Magnetic moments of RbFeMo2O8 (P-3m1)

The starting structure is Materials Project mp-18868.

VASP relaxed the atoms and the lattice in PBE+U, with PBE PAW potentials (O, Fe_pv, Rb_sv, Mo_pv), a 520 eV cutoff, Gaussian smearing of 0.05 eV, U = 5.3 eV on Fe d, U = 4.38 eV on Mo d and 5×5×3 k-points along the computed cell's own vectors. r2SCAN was run once at that geometry, with no U, from the same starting spins. The spins are collinear and spin–orbit coupling is left out, so no moment has an orbital part. An atom's moment is the part within a sphere round it, so the atoms' moments needn't add up to the cell's. In a test, such moments on V to Ni lay typically 0.2 to 0.4 μB from measured ordered moments. In a test, a search of spin orders like the one below ended with antiparallel spins for three in four known antiferromagnets, and with parallel ones for seven in eight ferromagnets.

Computing times, on virtual CPUs of a shared server
Method | k-points | Work | Runs | Total CPU time
PBE+U (VASP) | 5×5×3 | 1 cell of 12 atoms, relaxed | 7 | 5.7 h
r2SCAN (VASP) | 5×5×3 | 1 cell of 12 atoms, fixed geometry | 1 | 16 min
A total includes any relaxation, mostly from another method's geometry, and further runs for band edges, spin states, other properties or references, whose cells and meshes can differ.

The PBE+U formation energy is against the pure elements, each relaxed by the same method but with no U on Fe or Mo. It includes the fitted corrections of Wang et al. (2021) that the Materials Project uses: −0.687 eV for each O, −2.256 eV for each Fe and −3.202 eV for each Mo. In a test on known compounds, such values lay typically 0.05 eV per atom from measured enthalpies, and over 0.18 in one case of ten. It doesn't show whether the crystal is stable against other compounds.

The crystal is trigonal, P-3m1 (No. 164), with a = 5.761 Å, c = 7.765 Å. These and the sites are of the conventional cell, and the computed one has 12 atoms.

Element | Site | Position | Spin moment in PBE+U (μB) | Spin moment in r2SCAN (μB)
O | 6i | 0.1625, 0.3250, 0.1542 | 0.06 | 0.09
O | 2d | 1/3, 2/3, 0.4458 | 0.01 | 0.02
Fe | 1a | 0, 0, 0 | 4.35 | 4.18
Rb | 1b | 0, 0, 1/2 | 0.00 | 0.00
Mo | 2d | 1/3, 2/3, 0.2241 | 0.08 | 0.07

Property | Method and value
Net spin moment of the 12-atom cell | PBE+U gives 5.00 μB, r2SCAN gives 5.00 μB
Formation energy | PBE+U gives −2.084 eV/atom
Volume | PBE+U gives 18.60 Å³ per atom

In PBE+U the state given has parallel spins, and a gap at the computed k-points. Its spins started with sizes of 5 μB on Fe and 1 μB on Mo. The crystal was first relaxed from a start with parallel spins, and two other patterns of signs were then tried at that geometry. The first state is the one given. The nearest other had antiparallel spins that cancel, and lay within 1 meV per atom of Fe of it, above or below. So small a difference leaves the true order open. The relaxation kept the symmetry of the atoms and their starting spins. Any distortions of under 0.02 Å were then averaged out.

The measured lattice constant c is 7.48 Å (quoted by Svistov et al., 2002; one of 2 reports), while PBE+U gives 7.765 Å. The measured lattice constant a is 5.69 Å (quoted by Svistov et al., 2002; one of 2 reports), while PBE+U gives 5.761 Å.